Relaxed structures: Mg2Rh4SnGe

One point defect at a time was put into Mg2Rh4SnGe: Mg-on-Sn antisite; C interstitial. The perfect cell has 32 atoms. Its lattice was held, and the atoms relaxed.

Mg2Rh4SnGe (P4/mmm), relaxed in r2SCAN:
{"group": "P4/mmm", "cell": {"a": 4.338, "c": 6.246}, "sites": [["Ge", "1c", 0.5, 0.5, 0], ["Mg", "1a", 0, 0, 0], ["Mg", "1d", 0.5, 0.5, 0.5], ["Rh", "4i", 0, 0.5, 0.2388], ["Sn", "1b", 0, 0, 0.5]]}

Mg2Rh4SnGe (P4/mmm), relaxed in PBEsol:
{"group": "P4/mmm", "cell": {"a": 4.297, "c": 6.309}, "sites": [["Ge", "1c", 0.5, 0.5, 0], ["Mg", "1a", 0, 0, 0], ["Mg", "1d", 0.5, 0.5, 0.5], ["Rh", "4i", 0, 0.5, 0.2376], ["Sn", "1b", 0, 0, 0.5]]}

Mg2Rh4SnGe (P4/mmm), relaxed in r2SCAN+SOC:
{"group": "P4/mmm", "cell": {"a": 4.345, "c": 6.227}, "sites": [["Ge", "1c", 0.5, 0.5, 0], ["Mg", "1a", 0, 0, 0], ["Mg", "1d", 0.5, 0.5, 0.5], ["Rh", "4i", 0, 0.5, 0.239], ["Sn", "1b", 0, 0, 0.5]]}

A neutral Mg-on-Sn antisite in Mg2Rh4SnGe (P4/mmm), 32-atom cell, relaxed in r2SCAN:
{"group": "I4/mmm", "cell": {"a": 8.677, "c": 12.492}, "sites": [["Ge", "8f", 0.25, 0.25, 0.25], ["Mg", "2a", 0, 0, 0], ["Mg", "4d", 0, 0.5, 0.25], ["Mg", "4e", 0, 0, 0.2474], ["Mg", "8h", 0.2463, 0.2463, 0], ["Rh", "16n", 0, 0.249, 0.3703], ["Rh", "16n", 0, 0.2515, 0.1318], ["Sn", "2b", 0, 0, 0.5], ["Sn", "4c", 0, 0.5, 0]]}

A neutral Mg-on-Sn antisite in Mg2Rh4SnGe (P4/mmm), 32-atom cell, relaxed in PBEsol:
{"group": "I4/mmm", "cell": {"a": 8.594, "c": 12.617}, "sites": [["Ge", "8f", 0.25, 0.25, 0.25], ["Mg", "2a", 0, 0, 0], ["Mg", "4d", 0, 0.5, 0.25], ["Mg", "4e", 0, 0, 0.2476], ["Mg", "8h", 0.2461, 0.2461, 0], ["Rh", "16n", 0, 0.249, 0.37], ["Rh", "16n", 0, 0.2517, 0.1324], ["Sn", "2b", 0, 0, 0.5], ["Sn", "4c", 0, 0.5, 0]]}

A neutral C interstitial in Mg2Rh4SnGe (P4/mmm), 32-atom cell, relaxed in r2SCAN:
{"group": "I4mm", "cell": {"a": 8.677, "c": 12.492}, "sites": [["C", "2a", 0, 0, 0.3473], ["Ge", "2a", 0, 0, 0.1987], ["Ge", "2a", 0, 0, 0.7458], ["Ge", "4b", 0, 0.5, 0.2461], ["Mg", "2a", 0, 0, 0.5137], ["Mg", "2a", 0, 0, 0.9847], ["Mg", "4b", 0, 0.5, 0.4909], ["Mg", "8c", 0.2491, 0.2491, 0.2435], ["Rh", "8d", 0, 0.2473, 0.3649], ["Rh", "8d", 0, 0.2519, 0.8628], ["Rh", "8d", 0, 0.2526, 0.6269], ["Rh", "8d", 0, 0.2581, 0.1212], ["Sn", "8c", 0.2497, 0.2497, 0.4944]]}

A neutral C interstitial in Mg2Rh4SnGe (P4/mmm), 32-atom cell, relaxed in PBEsol:
{"group": "I4mm", "cell": {"a": 8.594, "c": 12.617}, "sites": [["C", "2a", 0, 0, 0.3469], ["Ge", "2a", 0, 0, 0.1987], ["Ge", "2a", 0, 0, 0.7454], ["Ge", "4b", 0, 0.5, 0.2461], ["Mg", "2a", 0, 0, 0.513], ["Mg", "2a", 0, 0, 0.9857], ["Mg", "4b", 0, 0.5, 0.4906], ["Mg", "8c", 0.2484, 0.2484, 0.2435], ["Rh", "8d", 0, 0.2463, 0.3645], ["Rh", "8d", 0, 0.2519, 0.8624], ["Rh", "8d", 0, 0.2526, 0.6279], ["Rh", "8d", 0, 0.2589, 0.1211], ["Sn", "8c", 0.2493, 0.2493, 0.4946]]}

A neutral C interstitial in Mg2Rh4SnGe (P4/mmm), 32-atom cell, relaxed in r2SCAN+SOC:
{"group": "I4mm", "cell": {"a": 8.691, "c": 12.453}, "sites": [["C", "2a", 0, 0, 0.3473], ["Ge", "2a", 0, 0, 0.1985], ["Ge", "2a", 0, 0, 0.7458], ["Ge", "4b", 0, 0.5, 0.246], ["Mg", "2a", 0, 0, 0.5139], ["Mg", "2a", 0, 0, 0.9845], ["Mg", "4b", 0, 0.5, 0.4909], ["Mg", "8c", 0.2491, 0.2491, 0.2435], ["Rh", "8d", 0, 0.2473, 0.3651], ["Rh", "8d", 0, 0.252, 0.8628], ["Rh", "8d", 0, 0.2527, 0.6267], ["Rh", "8d", 0, 0.2581, 0.1212], ["Sn", "8c", 0.2498, 0.2498, 0.4944]]}
